Relaxed structures: ZrHfSiN

In ZrHfSiN, every Si atom was replaced by C or Ge. Each began in the structure of ZrHfSiN, and the atoms and the lattice relaxed within its symmetry.

ZrHfGeN (R3m), held on the lattice of ZrHfSiN, relaxed in PBEsol (VASP):
{"group": "R3m", "cell": {"a": 3.222, "c": 20.0}, "sites": [["Ge", "3a", 0, 0, 0.7486], ["Hf", "3a", 0, 0, 0.9772], ["N", "3a", 0, 0, 0.2526], ["Zr", "3a", 0, 0, 0.5216]]}
